Computed properties of IrPd3Ge2Si2 (P4mm)

This crystal was modelled from PtNi3Ge2Si2 (Pmm2; itself made from NiSi by substitution) by replacing Ni by Pd, then replacing Pt by Ir.

How was it computed?
We optimised the atoms and lattice with plane-wave PBEsol in GPAW, keeping the symmetry. For comparison we relaxed it with the machine-learned potential PET-OMat-S.

Computing times, on virtual CPUs of a shared Intel Xeon server
Method | k-points | One run
PBEsol (GPAW) | 12×12×4 | 2 min on 8 CPUs
r2SCAN (VASP) | 12×12×4 | not given
PET-OMat-S | n/a | under 1 s on 1 CPU
One run is the wall time to compute the 8-atom cell from scratch, at fixed geometry with those k-points, plus any analysis of its bands, orbitals and charges, which differs between methods.

A machine-learned potential finds that this structure, once disturbed, distorts and gains at least 5 meV per atom. The density of states is a broadened average over interpolated bands, and can be 20% or more from the value at the Fermi level itself.

Where are the atoms?
The crystal is tetragonal, P4mm (No. 99), with a = 3.380 Å, c = 10.183 Å. Its sites are Si 1a (0, 0, 0.9195), 1b (1/2, 1/2, 0.0762); Pd 1a (0, 0, 0.6724), 1a (0, 0, 0.1613), 1b (1/2, 1/2, 0.3228); Ge 1b (1/2, 1/2, 0.5865), 1a (0, 0, 0.4175); Ir 1b (1/2, 1/2, 0.8437).

What does the calculation predict?
Formation energy (eV/atom): PBEsol gives −0.516, PET-OMat-S gives −0.437
Volume per atom (Å³): PBEsol gives 14.54, PET-OMat-S gives 15.08
Bulk modulus (GPa): PET-OMat-S gives 147
Density of states at E_F (states/eV per atom): PBEsol gives 0.21

It has no band gap in PBEsol.

What is known of its stability?
At 0 K, PET-OMat-S finds it unstable, with imaginary vibration in a supercell of 32 atoms (down to 65i cm⁻¹).